Relaxed structures: WMo3Se2Te6

In WMo3Se2Te6, one Mo atom in 9 (site 1 of 3) was replaced by Sc, V or Bi. All runs used one cell of 36 atoms, in which the atoms and the lattice relaxed.

WMo3Se2Te6 (P3m1), relaxed in rVV10:
{"group": "P3m1", "cell": {"a": 3.537, "c": 27.918}, "sites": [["Mo", "1b", "1/3", "2/3", 0.1295], ["Mo", "1b", "1/3", "2/3", 0.6288], ["Mo", "1c", "2/3", "1/3", 0.8705], ["Se", "1b", "1/3", "2/3", 0.8127], ["Se", "1c", "2/3", "1/3", 0.1873], ["Te", "1b", "1/3", "2/3", 0.3049], ["Te", "1b", "1/3", "2/3", 0.4377], ["Te", "1b", "1/3", "2/3", 0.9371], ["Te", "1c", "2/3", "1/3", 0.0629], ["Te", "1c", "2/3", "1/3", 0.5626], ["Te", "1c", "2/3", "1/3", 0.6949], ["W", "1c", "2/3", "1/3", 0.3713]]}

V substituting for Mo (site 1 of 3) in WMo3Se2Te6 (P3m1), 1 in 9, relaxed in rVV10:
{"group": "P31m", "cell": {"a": 6.144, "c": 27.655}, "sites": [["Mo", "2b", "1/3", "2/3", 0.8685], ["Mo", "3c", 0, 0.3335, 0.129], ["Mo", "3c", 0, 0.3339, 0.6305], ["Se", "1a", 0, 0, 0.187], ["Se", "2b", "1/3", "2/3", 0.187], ["Se", "3c", 0, 0.3263, 0.8133], ["Te", "1a", 0, 0, 0.0618], ["Te", "1a", 0, 0, 0.5639], ["Te", "1a", 0, 0, 0.6968], ["Te", "2b", "1/3", "2/3", 0.0617], ["Te", "2b", "1/3", "2/3", 0.5637], ["Te", "2b", "1/3", "2/3", 0.6971], ["Te", "3c", 0, 0.3293, 0.9355], ["Te", "3c", 0, 0.3333, 0.4381], ["Te", "3c", 0, "1/3", 0.3043], ["V", "1a", 0, 0, 0.8689], ["W", "1a", 0, 0, 0.3711], ["W", "2b", "1/3", "2/3", 0.3711]]}

V substituting for Mo (site 1 of 3) in WMo3Se2Te6 (P3m1), 1 in 9, relaxed in r2SCAN+rVV10:
{"group": "P31m", "cell": {"a": 6.046, "c": 27.537}, "sites": [["Mo", "2b", "1/3", "2/3", 0.8682], ["Mo", "3c", 0, 0.3335, 0.1289], ["Mo", "3c", 0, 0.3338, 0.6308], ["Se", "1a", 0, 0, 0.1861], ["Se", "2b", "1/3", "2/3", 0.1861], ["Se", "3c", 0, 0.3266, 0.8137], ["Te", "1a", 0, 0, 0.0625], ["Te", "1a", 0, 0, 0.565], ["Te", "1a", 0, 0, 0.6963], ["Te", "2b", "1/3", "2/3", 0.0624], ["Te", "2b", "1/3", "2/3", 0.5649], ["Te", "2b", "1/3", "2/3", 0.6966], ["Te", "3c", 0, 0.3292, 0.9343], ["Te", "3c", 0, 0.3333, 0.4374], ["Te", "3c", 0, 0.3333, 0.3053], ["V", "1a", 0, 0, 0.8685], ["W", "1a", 0, 0, 0.3713], ["W", "2b", "1/3", "2/3", 0.3713]]}

Bi substituting for Mo (site 1 of 3) in WMo3Se2Te6 (P3m1), 1 in 9, spin-polarized, relaxed in rVV10:
{"group": "P31m", "cell": {"a": 6.253, "c": 27.682}, "sites": [["Bi", "1a", 0, 0, 0.1347], ["Mo", "2b", "1/3", "2/3", 0.13], ["Mo", "3c", 0, 0.6672, 0.8686], ["Mo", "3c", 0, 0.6682, 0.3721], ["Se", "1a", 0, 0, 0.8113], ["Se", "2b", "1/3", "2/3", 0.8113], ["Se", "3c", 0, 0.6111, 0.1912], ["Te", "1a", 0, 0, 0.3056], ["Te", "1a", 0, 0, 0.4381], ["Te", "1a", 0, 0, 0.9354], ["Te", "2b", "1/3", "2/3", 0.3068], ["Te", "2b", "1/3", "2/3", 0.4378], ["Te", "2b", "1/3", "2/3", 0.9348], ["Te", "3c", 0, 0.629, 0.0598], ["Te", "3c", 0, 0.6666, 0.5627], ["Te", "3c", 0, 0.6667, 0.6946], ["W", "1a", 0, 0, 0.6288], ["W", "2b", "1/3", "2/3", 0.6288]]}
